Computed properties of Sc6Sn2Si (P-62m)

The starting structure is a calculated one from the Alexandria database (agm003501079).

Method
The geometry is from r2SCAN (our DFT code, 500 eV cutoff) under symmetry constraints. Single-point runs followed with the hybrid HSE06 (our DFT code). Values from PBEsol (our DFT code) and the machine-learned potential PET-OMAD-S follow a separate relaxation.

Computing times, on virtual CPUs of a shared Intel Xeon server
Method | k-points | One run
r2SCAN (our DFT code) | 5×5×8 | 96 s on 1 CPU
r2SCAN (VASP) | 5×5×8 | not given
PBEsol (our DFT code) | 5×5×8 | 61 s on 1 CPU
r2SCAN+SOC (our DFT code) | 5×5×8 | 3 min on 1 CPU
HSE06 (our DFT code) | 5×5×8 | 1.8 min on 6 CPUs
PET-OMAD-S | n/a | under 1 s on 1 CPU
One run is the wall time to compute the 9-atom cell from scratch, at fixed geometry with those k-points, plus any analysis of its bands, orbitals and charges, which differs between methods.

HSE06 tends to make a metal's bands too wide and its moments too large, so a GGA is often nearer to measurement. The density of states is a broadened average over interpolated bands, and can be 20% or more from the value at the Fermi level itself.

Structure
The crystal is hexagonal (P-62m). Its primitive cell in extended XYZ format, in Å:
9
Lattice="7.7185 0 0 -3.8592 6.6844 0 0 0 3.9171" pbc="T T T"
Si 0 0 1.959
Sc -2.886 4.999 0
Sc 5.773 0 0
Sc 0.973 1.685 0
Sc -1.495 2.59 1.959
Sc 2.991 0 1.959
Sc 2.364 4.094 1.959
Sn 3.859 2.228 0
Sn 0 4.456 0

Properties
Property | Method and value
Formation energy (eV/atom) | r2SCAN gives −0.668, PBEsol gives −0.648, PET-OMAD-S gives −0.654
Volume per atom (Å³) | r2SCAN gives 22.45, PBEsol gives 21.76, PET-OMAD-S gives 21.73
Bulk modulus (GPa) | PBEsol gives 80, PET-OMAD-S gives 73
Density of states at E_F (states/eV per atom) | r2SCAN gives 1.15, HSE06 gives 0.71, PBEsol gives 1.48
Shear modulus (GPa) | PBEsol gives 45, PET-OMAD-S gives 37
Debye temperature from elasticity (K) | PBEsol gives 375, PET-OMAD-S gives 338
Highest phonon at Γ (cm⁻¹) | PBEsol gives 334, PET-OMAD-S gives 342

It has no band gap in r2SCAN, and the states at the Fermi level are mainly Sc d. It has none in HSE06 either.

Stability
At 0 K, PBEsol finds no imaginary vibration at the zone centre.